Relaxed structures: InGaP2

One point defect at a time was put into InGaP2: In vacancy; Ga-on-In antisite. The perfect cell has 36 atoms. Its lattice was held, and the atoms relaxed.

InGaP2 (P3m1), relaxed in optB88-vdW (CP2K):
{"group": "P3m1", "cell": {"a": 4.058, "c": 6.713}, "sites": [["Ga", "1a", 0, 0, 0.5018], ["In", "1c", "2/3", "1/3", 0.0013], ["P", "1a", 0, 0, 0.8574], ["P", "1c", "2/3", "1/3", 0.3875]]}

A neutral In vacancy in InGaP2 (P3m1), 36-atom cell, relaxed in r2SCAN (VASP):
{"group": "R3m", "cell": {"a": 12.002, "c": 19.864}, "sites": [["Ga", "9b", 0.2146, 0.1073, 0.9441], ["Ga", "9b", 0.2199, 0.1099, 0.6133], ["Ga", "9b", 0.2214, 0.4428, 0.944], ["In", "3a", 0, 0, 0.1138], ["In", "3a", 0, 0, 0.443], ["In", "18c", 0.0102, 0.3413, 0.4445], ["P", "3a", 0, 0, 0.2418], ["P", "3a", 0, 0, 0.5711], ["P", "3a", 0, 0, 0.9009], ["P", "9b", 0.1911, 0.0955, 0.7317], ["P", "9b", 0.2209, 0.4418, 0.0635], ["P", "9b", 0.2219, 0.111, 0.0641], ["P", "18c", 0.0016, 0.3335, 0.5742]]}

A neutral In vacancy in InGaP2 (P3m1), 36-atom cell, relaxed in PBEsol (VASP):
{"group": "R3m", "cell": {"a": 11.957, "c": 19.783}, "sites": [["Ga", "9b", 0.2135, 0.1067, 0.9437], ["Ga", "9b", 0.2183, 0.1091, 0.6141], ["Ga", "9b", 0.221, 0.4421, 0.9438], ["In", "3a", 0, 0, 0.1145], ["In", "3a", 0, 0, 0.4419], ["In", "18c", 0.0128, 0.3426, 0.4444], ["P", "3a", 0, 0, 0.2423], ["P", "3a", 0, 0, 0.5702], ["P", "3a", 0, 0, 0.8975], ["P", "9b", 0.1792, 0.0896, 0.733], ["P", "9b", 0.2203, 0.4406, 0.0636], ["P", "9b", 0.2221, 0.4443, 0.7306], ["P", "18c", 0.0003, 0.3355, 0.2411]]}

A neutral In vacancy in InGaP2 (P3m1), 36-atom cell, relaxed in optB88-vdW (CP2K):
{"group": "R3m", "cell": {"a": 12.174, "c": 20.138}, "sites": [["Ga", "9b", 0.2136, 0.1068, 0.9442], ["Ga", "9b", 0.22, 0.11, 0.614], ["Ga", "9b", 0.2216, 0.4431, 0.9449], ["In", "3a", 0, 0, 0.1141], ["In", "3a", 0, 0, 0.4427], ["In", "18c", 0.0113, 0.342, 0.4442], ["P", "3a", 0, 0, 0.242], ["P", "3a", 0, 0, 0.5707], ["P", "3a", 0, 0, 0.8974], ["P", "9b", 0.1859, 0.093, 0.7323], ["P", "9b", 0.2208, 0.4415, 0.0639], ["P", "9b", 0.2218, 0.1109, 0.0639], ["P", "18c", 0.0016, 0.3337, 0.574]]}

A neutral Ga-on-In antisite in InGaP2 (P3m1), 36-atom cell, relaxed in r2SCAN (VASP):
{"group": "R3m", "cell": {"a": 12.002, "c": 19.864}, "sites": [["Ga", "3a", 0, 0, 0.7773], ["Ga", "9b", 0.2202, 0.1101, 0.6133], ["Ga", "9b", 0.2209, 0.1104, 0.9426], ["Ga", "9b", 0.2222, 0.4444, 0.9448], ["In", "3a", 0, 0, 0.1119], ["In", "3a", 0, 0, 0.4452], ["In", "18c", 0.0007, 0.3321, 0.7783], ["P", "3a", 0, 0, 0.2406], ["P", "3a", 0, 0, 0.5739], ["P", "3a", 0, 0, 0.8998], ["P", "9b", 0.2106, 0.1053, 0.7334], ["P", "9b", 0.2212, 0.1106, 0.0622], ["P", "9b", 0.2221, 0.4441, 0.0638], ["P", "18c", 0.001, 0.3335, 0.2409]]}

A neutral Ga-on-In antisite in InGaP2 (P3m1), 36-atom cell, relaxed in PBEsol (VASP):
{"group": "R3m", "cell": {"a": 11.957, "c": 19.783}, "sites": [["Ga", "3a", 0, 0, 0.7772], ["Ga", "9b", 0.2204, 0.1102, 0.6131], ["Ga", "9b", 0.2206, 0.1103, 0.9424], ["Ga", "9b", 0.2222, 0.4444, 0.9446], ["In", "3a", 0, 0, 0.1121], ["In", "3a", 0, 0, 0.4454], ["In", "18c", 0.0007, 0.3322, 0.7784], ["P", "3a", 0, 0, 0.2407], ["P", "3a", 0, 0, 0.574], ["P", "3a", 0, 0, 0.8997], ["P", "9b", 0.2108, 0.1054, 0.7333], ["P", "9b", 0.2211, 0.1106, 0.0622], ["P", "9b", 0.2221, 0.4441, 0.0639], ["P", "18c", 0.0009, 0.3335, 0.241]]}

A neutral Ga-on-In antisite in InGaP2 (P3m1), 36-atom cell, relaxed in optB88-vdW (CP2K):
{"group": "R3m", "cell": {"a": 12.174, "c": 20.138}, "sites": [["Ga", "3a", 0, 0, 0.776], ["Ga", "9b", 0.22, 0.11, 0.9432], ["Ga", "9b", 0.2207, 0.1103, 0.6133], ["Ga", "9b", 0.2222, 0.4444, 0.9453], ["In", "3a", 0, 0, 0.1121], ["In", "3a", 0, 0, 0.445], ["In", "18c", 0.0008, 0.3321, 0.7782], ["P", "3a", 0, 0, 0.2407], ["P", "3a", 0, 0, 0.5736], ["P", "3a", 0, 0, 0.8991], ["P", "9b", 0.2111, 0.1056, 0.7331], ["P", "9b", 0.2209, 0.1105, 0.0624], ["P", "9b", 0.222, 0.444, 0.064], ["P", "18c", 0.0006, 0.3334, 0.2407]]}
